Relaxed structures: Y2LuAlO6

Biaxial strain was applied to Y2LuAlO6 in the (10-10) plane. Positive strain is tensile. Indices refer to the conventional cell of the ordered crystal (R-3). The atoms and the rest of the lattice relaxed, so that the only stress is the imposed one.

Y2LuAlO6 (R-3), -2% biaxial strain in the (10-10) plane, relaxed in r2SCAN:
{"group": "P-1", "cell": {"a": 5.39, "b": 5.394, "c": 5.469, "alpha": 62.46, "beta": 62.33, "gamma": 61.22}, "sites": [["Al", "1a", 0, 0, 0], ["Lu", "1h", 0.5, 0.5, 0.5], ["O", "2i", 0.1243, 0.784, 0.3389], ["O", "2i", 0.2148, 0.6619, 0.8708], ["O", "2i", 0.3385, 0.1277, 0.7921], ["Y", "2i", 0.2284, 0.2353, 0.2274]]}

Y2LuAlO6 (R-3), -2% biaxial strain in the (10-10) plane, relaxed in PBEsol:
{"group": "P-1", "cell": {"a": 5.38, "b": 5.384, "c": 5.458, "alpha": 62.41, "beta": 62.3, "gamma": 61.17}, "sites": [["Al", "1a", 0, 0, 0], ["Lu", "1h", 0.5, 0.5, 0.5], ["O", "2i", 0.1234, 0.7855, 0.3405], ["O", "2i", 0.2143, 0.66, 0.8719], ["O", "2i", 0.3399, 0.1272, 0.7924], ["Y", "2i", 0.2269, 0.2335, 0.2263]]}

Y2LuAlO6 (R-3), -1% biaxial strain in the (10-10) plane, relaxed in r2SCAN:
{"group": "P-1", "cell": {"a": 5.445, "b": 5.446, "c": 5.48, "alpha": 61.86, "beta": 61.81, "gamma": 61.24}, "sites": [["Al", "1a", 0, 0, 0], ["Lu", "1h", 0.5, 0.5, 0.5], ["O", "2i", 0.1256, 0.7868, 0.3389], ["O", "2i", 0.2128, 0.6613, 0.8724], ["O", "2i", 0.3388, 0.1271, 0.7901], ["Y", "2i", 0.2277, 0.2309, 0.2275]]}

Y2LuAlO6 (R-3), -1% biaxial strain in the (10-10) plane, relaxed in PBEsol:
{"group": "P-1", "cell": {"a": 5.434, "b": 5.436, "c": 5.469, "alpha": 61.81, "beta": 61.77, "gamma": 61.19}, "sites": [["Al", "1a", 0, 0, 0], ["Lu", "1h", 0.5, 0.5, 0.5], ["O", "2i", 0.1247, 0.7879, 0.3405], ["O", "2i", 0.2122, 0.6594, 0.8733], ["O", "2i", 0.3403, 0.1264, 0.7906], ["Y", "2i", 0.2262, 0.2293, 0.2262]]}

Y2LuAlO6 (R-3), +1% biaxial strain in the (10-10) plane, relaxed in r2SCAN:
{"group": "P-1", "cell": {"a": 5.519, "b": 5.546, "c": 5.547, "alpha": 61.35, "beta": 60.76, "gamma": 60.74}, "sites": [["Al", "1a", 0, 0, 0], ["Lu", "1h", 0.5, 0.5, 0.5], ["O", "2i", 0.1255, 0.3394, 0.7902], ["O", "2i", 0.2116, 0.8742, 0.6604], ["O", "2i", 0.3398, 0.7904, 0.1268], ["Y", "2i", 0.2263, 0.2238, 0.2267]]}

Y2LuAlO6 (R-3), +1% biaxial strain in the (10-10) plane, relaxed in PBEsol:
{"group": "P-1", "cell": {"a": 5.508, "b": 5.536, "c": 5.536, "alpha": 61.3, "beta": 60.71, "gamma": 60.69}, "sites": [["Al", "1a", 0, 0, 0], ["Lu", "1h", 0.5, 0.5, 0.5], ["O", "2i", 0.1248, 0.341, 0.7911], ["O", "2i", 0.2108, 0.8751, 0.6586], ["O", "2i", 0.3414, 0.7909, 0.1261], ["Y", "2i", 0.2248, 0.2225, 0.2252]]}

Y2LuAlO6 (R-3), +2% biaxial strain in the (10-10) plane, relaxed in r2SCAN:
{"group": "P-1", "cell": {"a": 5.545, "b": 5.587, "c": 5.59, "alpha": 61.51, "beta": 60.33, "gamma": 60.34}, "sites": [["Al", "1a", 0, 0, 0], ["Lu", "1h", 0.5, 0.5, 0.5], ["O", "2i", 0.2536, 0.8748, 0.66], ["O", "2i", 0.2558, 0.6603, 0.2088], ["O", "2i", 0.259, 0.2084, 0.8732], ["Y", "2i", 0.3275, 0.2209, 0.2263]]}

Y2LuAlO6 (R-3), +2% biaxial strain in the (10-10) plane, relaxed in PBEsol:
{"group": "P-1", "cell": {"a": 5.534, "b": 5.572, "c": 5.575, "alpha": 61.52, "beta": 60.36, "gamma": 60.37}, "sites": [["Al", "1a", 0, 0, 0], ["Lu", "1h", 0.5, 0.5, 0.5], ["O", "2i", 0.2554, 0.8759, 0.658], ["O", "2i", 0.2577, 0.6589, 0.2077], ["O", "2i", 0.2602, 0.2083, 0.8739], ["Y", "2i", 0.3317, 0.2198, 0.2248]]}

Y2LuAlO6 (R-3), +2% biaxial strain in the (10-10) plane, other dimensions held, relaxed in r2SCAN:
{"group": "P-1", "cell": {"a": 5.569, "b": 5.597, "c": 5.597, "alpha": 61.4, "beta": 60.57, "gamma": 60.57}, "sites": [["Al", "1a", 0, 0, 0], ["Lu", "1h", 0.5, 0.5, 0.5], ["O", "2i", 0.125, 0.7916, 0.3401], ["O", "2i", 0.2096, 0.6596, 0.8751], ["O", "2i", 0.3411, 0.1257, 0.7919], ["Y", "2i", 0.2239, 0.2247, 0.2214]]}

Y2LuAlO6 (R-3), +2% biaxial strain in the (10-10) plane, other dimensions held, relaxed in PBEsol:
{"group": "P-1", "cell": {"a": 5.558, "b": 5.587, "c": 5.587, "alpha": 61.35, "beta": 60.53, "gamma": 60.53}, "sites": [["Al", "1a", 0, 0, 0], ["Lu", "1h", 0.5, 0.5, 0.5], ["O", "2i", 0.1242, 0.7925, 0.3417], ["O", "2i", 0.2088, 0.6577, 0.876], ["O", "2i", 0.3427, 0.1251, 0.7924], ["Y", "2i", 0.2224, 0.2233, 0.2201]]}
